Relaxed structures: Pd5InAs

Biaxial strain was applied to Pd5InAs in the (001) plane. Positive strain is tensile. Indices refer to the conventional cell of the ordered crystal (P4/mmm). The atoms and the rest of the lattice relaxed, so that the only stress is the imposed one.

Pd5InAs (P4/mmm), -1% biaxial strain in the (001) plane, relaxed in PBE (VASP):
{"group": "P4/mmm", "cell": {"a": 4.011, "c": 7.156}, "sites": [["As", "1b", 0, 0, 0.5], ["In", "1c", 0.5, 0.5, 0], ["Pd", "1a", 0, 0, 0], ["Pd", "4i", 0, 0.5, 0.2889]]}

Pd5InAs (P4/mmm), +1% biaxial strain in the (001) plane, relaxed in PBE (VASP):
{"group": "P4/mmm", "cell": {"a": 4.092, "c": 7.013}, "sites": [["As", "1b", 0, 0, 0.5], ["In", "1c", 0.5, 0.5, 0], ["Pd", "1a", 0, 0, 0], ["Pd", "4i", 0, 0.5, 0.2882]]}

Pd5InAs (P4/mmm), +2% biaxial strain in the (001) plane, relaxed in PBE (VASP):
{"group": "P4/mmm", "cell": {"a": 4.132, "c": 6.942}, "sites": [["As", "1b", 0, 0, 0.5], ["In", "1c", 0.5, 0.5, 0], ["Pd", "1a", 0, 0, 0], ["Pd", "4i", 0, 0.5, 0.2875]]}

Pd5InAs (P4/mmm), +2% biaxial strain in the (001) plane, other dimensions held, relaxed in PBE (VASP):
{"group": "P4/mmm", "cell": {"a": 4.132, "c": 7.083}, "sites": [["As", "1b", 0, 0, 0.5], ["In", "1c", 0.5, 0.5, 0], ["Pd", "1a", 0, 0, 0], ["Pd", "4i", 0, 0.5, 0.2883]]}
